Relaxed structures: Hg3STe2

In Hg3STe2, a fraction x of the Hg atoms was replaced by Zn. Every composition used one cell of 18 atoms with 9 of these sites, and the atoms and the lattice relaxed.

ZnHg8S3Te6 (P31m), relaxed in PBE (GPAW):
{"group": "P31m", "cell": {"a": 7.816, "c": 11.057}, "sites": [["Hg", "2b", "1/3", "2/3", 0.9991], ["Hg", "3c", 0, 0.3276, 0.6485], ["Hg", "3c", 0, 0.6662, 0.3488], ["S", "3c", 0, 0.3336, 0.4149], ["Te", "1a", 0, 0, 0.7596], ["Te", "2b", "1/3", "2/3", 0.7426], ["Te", "3c", 0, 0.6825, 0.0892], ["Zn", "1a", 0, 0, 0.0029]]}

Zn4Hg5S3Te6 (P1), relaxed in PBE (GPAW):
18
Lattice="0.0146 7.5976 -0.0117 -6.5933 3.7862 0.0119 -0.029 -0.0165 10.7508" pbc="T T T"
Zn -6.572 3.811 0.024
Zn -2.239 3.853 0.015
Te -2.095 1.347 0.889
Te -0.092 5.131 0.884
Te -4.404 4.924 1.092
Hg -6.568 8.833 3.73
Hg -2.178 8.842 3.716
Zn -4.385 5.042 3.853
S -4.39 2.681 4.427
S -6.433 6.224 4.421
S -2.328 6.229 4.548
Zn -2.229 6.28 6.884
Hg -0.03 2.484 7
Hg -4.43 2.593 7.015
Te -4.292 7.53 7.92
Te -2.207 3.925 8.093
Te -0.171 7.497 8.078
Hg -4.405 7.504 10.742

Zn7Hg2S3Te6 (Cm), relaxed in PBE (GPAW):
{"group": "Cm", "cell": {"a": 7.416, "b": 12.828, "c": 10.437, "beta": 90.18}, "sites": [["Hg", "2a", 0.1692, 0.5, 0.3441], ["Hg", "2a", 0.4982, 0.5, 0.6563], ["S", "2a", 0.0261, 0, 0.4072], ["S", "4b", 0.4908, 0.1783, 0.4192], ["Te", "2a", 0.1684, 0.5, 0.0761], ["Te", "2a", 0.3535, 0, 0.7454], ["Te", "4b", 0.1668, 0.166, 0.0954], ["Te", "4b", 0.3196, 0.3235, 0.7471], ["Zn", "2a", 0.3292, 0, 0.9996], ["Zn", "4b", 0.1691, 0.166, 0.3545], ["Zn", "4b", 0.3359, 0.3287, 0.0009], ["Zn", "4b", 0.4956, 0.1687, 0.6435]]}

Zn3STe2 (P3m1), relaxed in PBE (GPAW):
{"group": "P3m1", "cell": {"a": 4.2, "c": 10.263}, "sites": [["S", "1b", "1/3", "2/3", 0.5841], ["Te", "1a", 0, 0, 0.2583], ["Te", "1c", "2/3", "1/3", 0.9054], ["Zn", "1a", 0, 0, 0.0008], ["Zn", "1b", "1/3", "2/3", 0.355], ["Zn", "1c", "2/3", "1/3", 0.6463]]}
